Relaxed structures: Sc2AlN3

In Sc2AlN3, every Sc atom was replaced by Ti, Ga, Y or In. Each began in the structure of Sc2AlN3, and the atoms and the lattice relaxed within its symmetry.

Ti2AlN3 (P-3m1), relaxed in PBE (VASP):
{"group": "P-3m1", "cell": {"a": 2.961, "c": 7.316}, "sites": [["Al", "1a", 0, 0, 0], ["N", "1b", 0, 0, 0.5], ["N", "2d", "1/3", "2/3", 0.1555], ["Ti", "2d", "1/3", "2/3", 0.6612]]}

Y2AlN3 (P-3m1), relaxed in PBE (VASP):
{"group": "P-3m1", "cell": {"a": 3.314, "c": 7.975}, "sites": [["Al", "1a", 0, 0, 0], ["N", "1b", 0, 0, 0.5], ["N", "2d", "1/3", "2/3", 0.1401], ["Y", "2d", "1/3", "2/3", 0.6819]]}

Ga2AlN3 (P-3m1), held on the lattice of Sc2AlN3, relaxed in PBE (VASP):
{"group": "P-3m1", "cell": {"a": 3.105, "c": 7.553}, "sites": [["Al", "1a", 0, 0, 0], ["Ga", "2d", "1/3", "2/3", 0.67], ["N", "1b", 0, 0, 0.5], ["N", "2d", "1/3", "2/3", 0.1568]]}
